Relaxed structures: LiTiPb2O6

In LiTiPb2O6, every Ti atom was replaced by Al, Sc, V or Ru. Each began in the structure of LiTiPb2O6, and the atoms and the lattice relaxed within its symmetry.

LiAlPb2O6 (R3), relaxed in r2SCAN (VASP):
{"group": "R3", "cell": {"a": 5.293, "c": 14.164}, "sites": [["Al", "3a", 0, 0, 0.459], ["Li", "3a", 0, 0, 0.9792], ["O", "9b", 0.0087, 0.3803, 0.1935], ["O", "9b", 0.0619, 0.6887, 0.0364], ["Pb", "3a", 0, 0, 0.2496], ["Pb", "3a", 0, 0, 0.7548]]}

LiAlPb2O6 (R3), relaxed in PBEsol (Quantum ESPRESSO):
{"group": "R3", "cell": {"a": 5.294, "c": 14.17}, "sites": [["Al", "3a", 0, 0, 0.4589], ["Li", "3a", 0, 0, 0.979], ["O", "9b", 0.0071, 0.3796, 0.1937], ["O", "9b", 0.0614, 0.6883, 0.0361], ["Pb", "3a", 0, 0, 0.2499], ["Pb", "3a", 0, 0, 0.7551]]}

LiVPb2O6 (R3), relaxed in PBEsol (Quantum ESPRESSO) (doubtful: two programs disagree under PBEsol):
{"group": "R3", "cell": {"a": 5.423, "c": 14.726}, "sites": [["Li", "3a", 0, 0, 0.0118], ["O", "9b", 0.0183, 0.7272, 0.6295], ["O", "9b", 0.118, 0.3448, 0.1429], ["Pb", "3a", 0, 0, 0.2513], ["Pb", "3a", 0, 0, 0.7551], ["V", "3a", 0, 0, 0.5323]]}

LiRuPb2O6 (R3), spin-polarized, relaxed in PBEsol (Quantum ESPRESSO) (doubtful):
{"group": "R3", "cell": {"a": 5.578, "c": 13.613}, "sites": [["Li", "3a", 0, 0, 0.9749], ["O", "9b", 0.0157, 0.4241, 0.2009], ["O", "9b", 0.0917, 0.7246, 0.0406], ["Pb", "3a", 0, 0, 0.2314], ["Pb", "3a", 0, 0, 0.7411], ["Ru", "3a", 0, 0, 0.4602]]}

LiScPb2O6 (R3), held on the lattice of LiTiPb2O6, relaxed in r2SCAN (VASP):
{"group": "R3", "cell": {"a": 5.451, "c": 14.712}, "sites": [["Li", "3a", 0, 0, 0.0249], ["O", "9b", 0.0067, 0.7104, 0.6352], ["O", "9b", 0.0101, 0.3107, 0.139], ["Pb", "3a", 0, 0, 0.2441], ["Pb", "3a", 0, 0, 0.7431], ["Sc", "3a", 0, 0, 0.5329]]}

LiScPb2O6 (R3), held on the lattice of LiTiPb2O6, relaxed in PBEsol (Quantum ESPRESSO):
{"group": "R3", "cell": {"a": 5.438, "c": 14.674}, "sites": [["Li", "3a", 0, 0, 0.9748], ["O", "9b", 0.0338, 0.3553, 0.5276], ["O", "9b", 0.0454, 0.6742, 0.0317], ["Pb", "3a", 0, 0, 0.2568], ["Pb", "3a", 0, 0, 0.7557], ["Sc", "3a", 0, 0, 0.4672]]}
